Computed properties of Cu2TlAlTe4 (I-42m)

This crystal was modelled from Cu2InAlTe4 (I-42m) by replacing In by Tl.

Method
Structure relaxed by r2SCAN in our DFT code. Also run on that structure: the hybrid HSE06 (VASP).

Computing times, on virtual CPUs of a shared AMD EPYC server
Method | k-points | One run
r2SCAN (our DFT code) | 6×6×6 | 92 s on 1 CPU
r2SCAN+D3(BJ)-ATM (our DFT code) | 6×6×6 | 50 s on 1 CPU
TASK (GPAW) | 6×6×6 | not given
HSE06 (VASP) | 3×3×3 | not given
HISS+SOC (our DFT code) | 3×3×3 | 3.3 min on 4 CPUs
One run is the wall time to compute the 8-atom cell from scratch, at fixed geometry with those k-points, plus any analysis of its bands, orbitals and charges, which differs between methods.

Spin-orbit coupling is left out of the properties listed below, though the crystal holds Te and Tl. For the thermal conductivity, force constants were fitted to randomly displaced supercells, with k-meshes of their own, for the phonons' Boltzmann equation with three-phonon, four-phonon and isotope scattering. The crystal is perfect, ordered and at its 0 K volume, and conduction and scattering by electrons are left out. With r2SCAN or PBEsol, half of about 90 measured crystals came within a fifth and nine in ten within a factor of 2, not counting the softest and most anharmonic, for which no value is given. Where a gap was too narrow for Born charges, long-range dipole forces are left out, which in tests changed a value by up to about 10%. A random alloy can conduct several times less than an ordered one, and tens of times less if its masses differ widely. A learned potential lacks long-range dipole forces, and is typically 10 to 25% from DFT.

Structure
The crystal is tetragonal (I-42m). Its primitive cell in POSCAR format:
Cu2TlAlTe4
1.0
-3.098 3.098 6.12
3.098 -3.098 6.12
3.098 3.098 -6.12
Al Cu Tl Te
1 2 1 4
Direct
0.5 0.5 0
0.25 0.75 0.5
0.75 0.25 0.5
0 0 0
0.1301 0.5926 0
0.4074 0.4074 0.5375
0.5926 0.1301 0
0.8699 0.8699 0.4625

Stability
At 0 K, r2SCAN finds no imaginary vibration at the zone centre.

Properties
Property | r2SCAN | HSE06
Band gap (eV) | 0.00 | 0.36
Formation energy (eV/atom) | −0.296 | n/a
Volume per atom (Å³) | 29.37 | n/a
Mean lattice thermal conductivity at 300 K (W/(m K)) | 5.41 | n/a

It has no band gap in r2SCAN. The machine-learned potential PET-OMAD-S+D3(BJ) disagrees on the formation energy, giving −0.075 eV/atom. Local-orbital PBEsol in the program CP2K disagrees on the formation energy, giving −0.165 eV/atom.